Relaxed structures: W7Ag

In W7Ag, every Ag atom was replaced by Cu, Ru or Ir. Each began in the structure of W7Ag, and the atoms and the lattice relaxed within its symmetry.

W7Ag (C2/m), relaxed in PBEsol:
{"group": "C2/m", "cell": {"a": 5.475, "b": 8.9, "c": 5.486, "beta": 109.0}, "sites": [["Ag", "2b", 0, 0.5, 0], ["W", "2a", 0, 0, 0], ["W", "2c", 0, 0, 0.5], ["W", "2d", 0, 0.5, 0.5], ["W", "8j", 0.2431, 0.2556, 0.7483]]}

W7Ag (C2/m), relaxed in r2SCAN+SOC:
{"group": "C2/m", "cell": {"a": 5.508, "b": 8.941, "c": 5.512, "beta": 108.97}, "sites": [["Ag", "2b", 0, 0.5, 0], ["W", "2a", 0, 0, 0], ["W", "2c", 0, 0, 0.5], ["W", "2d", 0, 0.5, 0.5], ["W", "8j", 0.2435, 0.2554, 0.7483]]}

W7Ag (C2/m), relaxed in HSE06:
{"group": "C2/m", "cell": {"a": 5.494, "b": 8.922, "c": 5.505, "beta": 108.97}, "sites": [["Ag", "2b", 0, 0.5, 0], ["W", "2a", 0, 0, 0], ["W", "2c", 0, 0, 0.5], ["W", "2d", 0, 0.5, 0.5], ["W", "8j", 0.2431, 0.2555, 0.7488]]}

W7Ag (C2/m), relaxed in HISS:
{"group": "C2/m", "cell": {"a": 5.486, "b": 8.905, "c": 5.494, "beta": 109.03}, "sites": [["Ag", "2b", 0, 0.5, 0], ["W", "2a", 0, 0, 0], ["W", "2c", 0, 0, 0.5], ["W", "2d", 0, 0.5, 0.5], ["W", "8j", 0.2439, 0.2552, 0.7489]]}

W7Cu (C2/m), relaxed in PBEsol:
{"group": "C2/m", "cell": {"a": 5.409, "b": 8.823, "c": 5.428, "beta": 109.12}, "sites": [["Cu", "2b", 0, 0.5, 0], ["W", "2a", 0, 0, 0], ["W", "2c", 0, 0, 0.5], ["W", "2d", 0, 0.5, 0.5], ["W", "8j", 0.2467, 0.2529, 0.7513]]}

W7Cu (C2/m), relaxed in r2SCAN+SOC:
{"group": "C2/m", "cell": {"a": 5.442, "b": 8.857, "c": 5.454, "beta": 109.11}, "sites": [["Cu", "2b", 0, 0.5, 0], ["W", "2a", 0, 0, 0], ["W", "2c", 0, 0, 0.5], ["W", "2d", 0, 0.5, 0.5], ["W", "8j", 0.247, 0.2528, 0.7514]]}

W7Cu (C2/m), relaxed in HSE06:
{"group": "C2/m", "cell": {"a": 5.428, "b": 8.851, "c": 5.447, "beta": 109.09}, "sites": [["Cu", "2b", 0, 0.5, 0], ["W", "2a", 0, 0, 0], ["W", "2c", 0, 0, 0.5], ["W", "2d", 0, 0.5, 0.5], ["W", "8j", 0.2464, 0.253, 0.7518]]}

W7Cu (C2/m), relaxed in HISS:
{"group": "C2/m", "cell": {"a": 5.423, "b": 8.823, "c": 5.44, "beta": 109.15}, "sites": [["Cu", "2b", 0, 0.5, 0], ["W", "2a", 0, 0, 0], ["W", "2c", 0, 0, 0.5], ["W", "2d", 0, 0.5, 0.5], ["W", "8j", 0.247, 0.2528, 0.7518]]}

W7Ru (C2/m), relaxed in PBEsol:
{"group": "C2/m", "cell": {"a": 5.446, "b": 8.847, "c": 5.441, "beta": 109.53}, "sites": [["Ru", "2b", 0, 0.5, 0], ["W", "2a", 0, 0, 0], ["W", "2c", 0, 0, 0.5], ["W", "2d", 0, 0.5, 0.5], ["W", "8j", 0.246, 0.254, 0.7504]]}

W7Ru (C2/m), relaxed in r2SCAN+SOC:
{"group": "C2/m", "cell": {"a": 5.468, "b": 8.9, "c": 5.464, "beta": 109.52}, "sites": [["Ru", "2b", 0, 0.5, 0], ["W", "2a", 0, 0, 0], ["W", "2c", 0, 0, 0.5], ["W", "2d", 0, 0.5, 0.5], ["W", "8j", 0.2463, 0.2538, 0.7505]]}

W7Ru (C2/m), relaxed in HSE06:
{"group": "C2/m", "cell": {"a": 5.452, "b": 8.881, "c": 5.453, "beta": 109.58}, "sites": [["Ru", "2b", 0, 0.5, 0], ["W", "2a", 0, 0, 0], ["W", "2c", 0, 0, 0.5], ["W", "2d", 0, 0.5, 0.5], ["W", "8j", 0.246, 0.2543, 0.7512]]}

W7Ru (C2/m), relaxed in HISS:
{"group": "C2/m", "cell": {"a": 5.436, "b": 8.863, "c": 5.442, "beta": 109.58}, "sites": [["Ru", "2b", 0, 0.5, 0], ["W", "2a", 0, 0, 0], ["W", "2c", 0, 0, 0.5], ["W", "2d", 0, 0.5, 0.5], ["W", "8j", 0.2463, 0.2541, 0.7515]]}

W7Ir (C2/m), relaxed in PBEsol:
{"group": "C2/m", "cell": {"a": 5.462, "b": 8.838, "c": 5.458, "beta": 109.49}, "sites": [["Ir", "2b", 0, 0.5, 0], ["W", "2a", 0, 0, 0], ["W", "2c", 0, 0, 0.5], ["W", "2d", 0, 0.5, 0.5], ["W", "8j", 0.2431, 0.2558, 0.7499]]}

W7Ir (C2/m), relaxed in r2SCAN+SOC:
{"group": "C2/m", "cell": {"a": 5.483, "b": 8.886, "c": 5.483, "beta": 109.53}, "sites": [["Ir", "2b", 0, 0.5, 0], ["W", "2a", 0, 0, 0], ["W", "2c", 0, 0, 0.5], ["W", "2d", 0, 0.5, 0.5], ["W", "8j", 0.2437, 0.2555, 0.75]]}

W7Ir (C2/m), relaxed in HSE06:
{"group": "C2/m", "cell": {"a": 5.469, "b": 8.858, "c": 5.478, "beta": 109.65}, "sites": [["Ir", "2b", 0, 0.5, 0], ["W", "2a", 0, 0, 0], ["W", "2c", 0, 0, 0.5], ["W", "2d", 0, 0.5, 0.5], ["W", "8j", 0.2429, 0.2562, 0.751]]}

W7Ir (C2/m), relaxed in HISS:
{"group": "C2/m", "cell": {"a": 5.45, "b": 8.843, "c": 5.465, "beta": 109.66}, "sites": [["Ir", "2b", 0, 0.5, 0], ["W", "2a", 0, 0, 0], ["W", "2c", 0, 0, 0.5], ["W", "2d", 0, 0.5, 0.5], ["W", "8j", 0.2434, 0.256, 0.7511]]}

W7Cu (C2/m), held on the lattice of W7Ag, relaxed in r2SCAN:
{"group": "C2/m", "cell": {"a": 5.506, "b": 8.941, "c": 5.511, "beta": 109.06}, "sites": [["Cu", "2b", 0, 0.5, 0], ["W", "2a", 0, 0, 0], ["W", "2c", 0, 0, 0.5], ["W", "2d", 0, 0.5, 0.5], ["W", "8j", 0.2462, 0.2534, 0.7513]]}

W7Cu (C2/m), held on the lattice of W7Ag, relaxed in PBEsol:
{"group": "C2/m", "cell": {"a": 5.475, "b": 8.9, "c": 5.486, "beta": 109.0}, "sites": [["Cu", "2b", 0, 0.5, 0], ["W", "2a", 0, 0, 0], ["W", "2c", 0, 0, 0.5], ["W", "2d", 0, 0.5, 0.5], ["W", "8j", 0.2462, 0.2532, 0.7511]]}

W7Cu (C2/m), held on the lattice of W7Ag, relaxed in r2SCAN+SOC:
{"group": "C2/m", "cell": {"a": 5.508, "b": 8.941, "c": 5.512, "beta": 108.97}, "sites": [["Cu", "2b", 0, 0.5, 0], ["W", "2a", 0, 0, 0], ["W", "2c", 0, 0, 0.5], ["W", "2d", 0, 0.5, 0.5], ["W", "8j", 0.2465, 0.2531, 0.7512]]}

W7Cu (C2/m), held on the lattice of W7Ag, relaxed in HSE06:
{"group": "C2/m", "cell": {"a": 5.494, "b": 8.922, "c": 5.505, "beta": 108.96}, "sites": [["Cu", "2b", 0, 0.5, 0], ["W", "2a", 0, 0, 0], ["W", "2c", 0, 0, 0.5], ["W", "2d", 0, 0.5, 0.5], ["W", "8j", 0.2459, 0.2533, 0.7516]]}

W7Cu (C2/m), held on the lattice of W7Ag, relaxed in HISS:
{"group": "C2/m", "cell": {"a": 5.486, "b": 8.903, "c": 5.494, "beta": 109.0}, "sites": [["Cu", "2b", 0, 0.5, 0], ["W", "2a", 0, 0, 0], ["W", "2c", 0, 0, 0.5], ["W", "2d", 0, 0.5, 0.5], ["W", "8j", 0.2466, 0.2531, 0.7516]]}
